Relaxed structures: Mn3Pt7

A uniaxial stress strained Mn3Pt7 along [010]. Positive strain is tensile. The atoms and the rest of the lattice relaxed, so that the only stress is the imposed one.

Mn3Pt7 (C2/m), spin-polarized, relaxed in r2SCAN (VASP):
{"group": "C2/m", "cell": {"a": 14.209, "b": 3.928, "c": 5.509, "beta": 102.24}, "sites": [["Mn", "2a", 0, 0, 0], ["Mn", "4i", 0.1962, 0, 0.6093], ["Pt", "2c", 0, 0, 0.5], ["Pt", "4i", 0.0988, 0.5, 0.8051], ["Pt", "4i", 0.1038, 0.5, 0.3089], ["Pt", "4i", 0.2023, 0, 0.1099]]}

Mn3Pt7 (C2/m), spin-polarized, relaxed in PBEsol (VASP):
{"group": "C2/m", "cell": {"a": 14.026, "b": 3.878, "c": 5.445, "beta": 102.24}, "sites": [["Mn", "2a", 0, 0, 0], ["Mn", "4i", 0.197, 0, 0.6109], ["Pt", "2c", 0, 0, 0.5], ["Pt", "4i", 0.0982, 0.5, 0.8064], ["Pt", "4i", 0.1047, 0.5, 0.312], ["Pt", "4i", 0.2026, 0, 0.1126]]}

Mn3Pt7 (C2/m), -1% uniaxial strain along [010], spin-polarized, relaxed in r2SCAN (VASP):
{"group": "C2/m", "cell": {"a": 14.272, "b": 3.889, "c": 5.529, "beta": 102.27}, "sites": [["Mn", "2a", 0, 0, 0], ["Mn", "4i", 0.1961, 0, 0.6089], ["Pt", "2c", 0, 0, 0.5], ["Pt", "4i", 0.0989, 0.5, 0.8049], ["Pt", "4i", 0.1036, 0.5, 0.3085], ["Pt", "4i", 0.2025, 0, 0.1101]]}

Mn3Pt7 (C2/m), -1% uniaxial strain along [010], spin-polarized, relaxed in PBEsol (VASP):
{"group": "C2/m", "cell": {"a": 14.09, "b": 3.84, "c": 5.462, "beta": 102.25}, "sites": [["Mn", "2a", 0, 0, 0], ["Mn", "4i", 0.197, 0, 0.6106], ["Pt", "2c", 0, 0, 0.5], ["Pt", "4i", 0.0984, 0.5, 0.8063], ["Pt", "4i", 0.1045, 0.5, 0.3116], ["Pt", "4i", 0.2029, 0, 0.113]]}

Mn3Pt7 (C2/m), -2% uniaxial strain along [010], spin-polarized, relaxed in r2SCAN (VASP):
{"group": "C2/m", "cell": {"a": 14.331, "b": 3.85, "c": 5.552, "beta": 102.27}, "sites": [["Mn", "2a", 0, 0, 0], ["Mn", "4i", 0.196, 0, 0.6081], ["Pt", "2c", 0, 0, 0.5], ["Pt", "4i", 0.099, 0.5, 0.8046], ["Pt", "4i", 0.1034, 0.5, 0.308], ["Pt", "4i", 0.2027, 0, 0.1102]]}

Mn3Pt7 (C2/m), -2% uniaxial strain along [010], spin-polarized, relaxed in PBEsol (VASP):
{"group": "C2/m", "cell": {"a": 14.159, "b": 3.801, "c": 5.481, "beta": 102.26}, "sites": [["Mn", "2a", 0, 0, 0], ["Mn", "4i", 0.1969, 0, 0.6102], ["Pt", "2c", 0, 0, 0.5], ["Pt", "4i", 0.0985, 0.5, 0.8063], ["Pt", "4i", 0.1042, 0.5, 0.3113], ["Pt", "4i", 0.2031, 0, 0.1135]]}

Mn3Pt7 (C2/m), -3% uniaxial strain along [010], spin-polarized, relaxed in r2SCAN (VASP):
{"group": "C2/m", "cell": {"a": 14.395, "b": 3.811, "c": 5.577, "beta": 102.27}, "sites": [["Mn", "2a", 0, 0, 0], ["Mn", "4i", 0.1959, 0, 0.6076], ["Pt", "2c", 0, 0, 0.5], ["Pt", "4i", 0.0991, 0.5, 0.8045], ["Pt", "4i", 0.1033, 0.5, 0.3075], ["Pt", "4i", 0.203, 0, 0.1106]]}

Mn3Pt7 (C2/m), -3% uniaxial strain along [010], spin-polarized, relaxed in PBEsol (VASP):
{"group": "C2/m", "cell": {"a": 14.23, "b": 3.762, "c": 5.501, "beta": 102.28}, "sites": [["Mn", "2a", 0, 0, 0], ["Mn", "4i", 0.1969, 0, 0.6099], ["Pt", "2c", 0, 0, 0.5], ["Pt", "4i", 0.0987, 0.5, 0.8063], ["Pt", "4i", 0.104, 0.5, 0.311], ["Pt", "4i", 0.2034, 0, 0.1141]]}

Mn3Pt7 (C2/m), -3% uniaxial strain along [010], other dimensions held, spin-polarized, relaxed in r2SCAN (VASP):
{"group": "C2/m", "cell": {"a": 14.209, "b": 3.811, "c": 5.509, "beta": 102.24}, "sites": [["Mn", "2a", 0, 0, 0], ["Mn", "4i", 0.1963, 0, 0.6084], ["Pt", "2c", 0, 0, 0.5], ["Pt", "4i", 0.0988, 0.5, 0.8052], ["Pt", "4i", 0.1036, 0.5, 0.3088], ["Pt", "4i", 0.2028, 0, 0.1109]]}

Mn3Pt7 (C2/m), -3% uniaxial strain along [010], other dimensions held, spin-polarized, relaxed in PBEsol (VASP):
{"group": "C2/m", "cell": {"a": 14.026, "b": 3.762, "c": 5.445, "beta": 102.25}, "sites": [["Mn", "2a", 0, 0, 0], ["Mn", "4i", 0.1973, 0, 0.6101], ["Pt", "2c", 0, 0, 0.5], ["Pt", "4i", 0.0984, 0.5, 0.8067], ["Pt", "4i", 0.1044, 0.5, 0.3117], ["Pt", "4i", 0.2031, 0, 0.114]]}
